Relaxed structures: SnWO5

Shear strain was applied to SnWO5 between [001] and [010]. The strain is the decrease of the right angle between them, in hundredths of a radian. Indices refer to the conventional cell of the ordered crystal (Pm). Only the atoms relaxed in the strained cells.

SnWO5 (Pm), +1.5% shear strain between [001] and [010], relaxed in PBEsol (VASP) (doubtful: the cells may differ in a second way, such as a distortion that only some of them made, so their differences needn't come from the stated change):
7
Lattice="-0.529 -0.004 -3.7581 0.0283 3.7774 0 6.7289 0.0505 0.0013" pbc="T T T"
O 0.78 3.779 -3.003
O 4.521 1.889 -2.938
Sn 4.877 3.773 -2.58
O 3.096 3.776 -1.453
O 1.228 1.919 -1.179
W 1.307 0.112 -1.096
O 6.033 3.802 -0.9

SnWO5 (Pm), +3% shear strain between [001] and [010], relaxed in PBEsol (VASP) (doubtful: the cells may differ in a second way, such as a distortion that only some of them made, so their differences needn't come from the stated change):
7
Lattice="-0.529 -0.0079 -3.7581 0.0567 3.7774 0 6.7289 0.1009 0.0013" pbc="T T T"
O 0.811 3.786 -3.003
O 4.537 1.926 -2.94
Sn 4.904 3.808 -2.579
O 3.124 3.788 -1.452
O 1.239 1.928 -1.181
W 1.306 0.123 -1.094
O 6.061 3.853 -0.9

SnWO5 (Pm), +4.5% shear strain between [001] and [010], relaxed in PBEsol (VASP) (doubtful: the cells may differ in a second way, such as a distortion that only some of them made, so their differences needn't come from the stated change):
7
Lattice="-0.529 -0.0119 -3.7581 0.085 3.7774 0 6.7289 0.1514 0.0013" pbc="T T T"
O 0.838 3.792 -3.003
O 4.552 1.964 -2.94
Sn 4.933 3.843 -2.579
O 3.153 3.8 -1.45
O 1.253 1.938 -1.183
W 1.306 0.134 -1.095
O 6.089 3.905 -0.899
